Relaxed structures: SnGeSi8

One point defect at a time was put into SnGeSi8: Si vacancy (site 8 of 8); Cu interstitial. The perfect cell has 30 atoms. Its lattice was held, and the atoms relaxed.

A neutral Si vacancy (site 8 of 8) in SnGeSi8 (R3m), 30-atom cell, relaxed in PBE (VASP):
29
Lattice="5.9464 3.4331 0 -5.9464 3.4331 0 -1.9821 -1.1444 16.2316" pbc="T T T"
Si -1.979 1.142 0.914
Si 1.982 1.148 0.914
Ge -0.003 2.516 1.523
Ge -1.787 5.606 1.523
Ge 1.794 5.614 1.523
Si -3.991 2.273 4.002
Si -0.001 2.32 4.002
Si -1.955 5.705 4.002
Si -0.001 0.008 4.781
Si -1.99 3.429 4.787
Si 1.988 3.429 4.781
Si 0 0.008 7.179
Si -1.99 3.429 7.191
Si 1.989 3.429 7.179
Si 0.004 4.58 7.948
Si -1.983 1.139 7.968
Si 1.977 1.146 7.968
Si -1.982 1.133 10.343
Si 1.973 1.15 10.343
Si 0.011 4.584 10.328
Sn -0.019 2.304 11.45
Sn -1.979 5.698 11.45
Sn -3.948 2.298 11.45
Si -3.937 2.304 14.103
Si -0.029 2.306 14.102
Si -1.982 5.688 14.102
Si -0.001 0 14.789
Si 1.982 3.432 14.789
Si -1.983 3.433 15.004

A neutral Cu interstitial in SnGeSi8 (R3m), 30-atom cell, relaxed in PBE (VASP):
31
Lattice="5.9464 3.4331 0 -5.9464 3.4331 0 -1.9821 -1.1444 16.2316" pbc="T T T"
Si -1.983 1.136 0.864
Si 1.989 1.148 0.867
Si -0.008 4.581 0.864
Ge -3.965 2.288 1.655
Ge -0.001 2.289 1.655
Ge 3.964 2.289 1.677
Si -3.965 2.288 4.082
Si -0.001 2.288 4.082
Si 3.964 2.289 4.1
Si 0.002 0.001 4.833
Si -1.983 3.431 4.833
Si 1.979 3.433 4.833
Si 0.001 0.001 7.203
Si -1.984 3.431 7.202
Si 1.98 3.432 7.202
Si -1.984 1.143 7.95
Si -0.002 4.577 7.95
Si 1.982 1.144 7.951
Si -1.984 1.143 10.297
Si 1.982 1.144 10.316
Si -0.002 4.576 10.297
Sn -3.966 2.266 11.362
Sn -0.021 2.299 11.362
Sn 3.984 2.3 11.364
Cu 1.989 1.149 13.149
Si -3.964 2.259 14.008
Si -0.026 2.304 14.008
Si 3.997 2.308 14.009
Si 0.036 0.021 14.738
Si 1.985 3.395 14.732
Si -2.014 3.455 14.732
